Relaxed structures: Si3CGe2

Biaxial strain was applied to Si3CGe2 in the (0001) plane. Positive strain is tensile. Indices refer to the conventional cell of the ordered crystal (P3m1). The atoms and the rest of the lattice relaxed, so that the only stress is the imposed one.

Si3CGe2 (P3m1), -1.5% biaxial strain in the (0001) plane, relaxed in PBEsol (GPAW):
{"group": "P3m1", "cell": {"a": 3.588, "c": 9.176}, "sites": [["C", "1a", 0, 0, 0.9128], ["Ge", "1b", "1/3", "2/3", 0.2296], ["Ge", "1c", "2/3", "1/3", 0.5953], ["Si", "1a", 0, 0, 0.7051], ["Si", "1b", "1/3", "2/3", 0.9696], ["Si", "1c", "2/3", "1/3", 0.3376]]}

Si3CGe2 (P3m1), -3% biaxial strain in the (0001) plane, relaxed in PBEsol (GPAW):
{"group": "P3m1", "cell": {"a": 3.533, "c": 9.256}, "sites": [["C", "1a", 0, 0, 0.9132], ["Ge", "1b", "1/3", "2/3", 0.2271], ["Ge", "1c", "2/3", "1/3", 0.5939], ["Si", "1a", 0, 0, 0.7072], ["Si", "1b", "1/3", "2/3", 0.9694], ["Si", "1c", "2/3", "1/3", 0.3391]]}

Si3CGe2 (P3m1), -4.5% biaxial strain in the (0001) plane, relaxed in PBEsol (GPAW):
{"group": "P3m1", "cell": {"a": 3.479, "c": 9.365}, "sites": [["C", "1a", 0, 0, 0.9136], ["Ge", "1b", "1/3", "2/3", 0.224], ["Ge", "1c", "2/3", "1/3", 0.5923], ["Si", "1a", 0, 0, 0.7101], ["Si", "1b", "1/3", "2/3", 0.9689], ["Si", "1c", "2/3", "1/3", 0.341]]}

Si3CGe2 (P3m1), -4.5% biaxial strain in the (0001) plane, other dimensions held, relaxed in PBEsol (GPAW):
{"group": "P3m1", "cell": {"a": 3.479, "c": 9.114}, "sites": [["C", "1a", 0, 0, 0.9154], ["Ge", "1b", "1/3", "2/3", 0.225], ["Ge", "1c", "2/3", "1/3", 0.5929], ["Si", "1a", 0, 0, 0.7087], ["Si", "1b", "1/3", "2/3", 0.9684], ["Si", "1c", "2/3", "1/3", 0.3397]]}
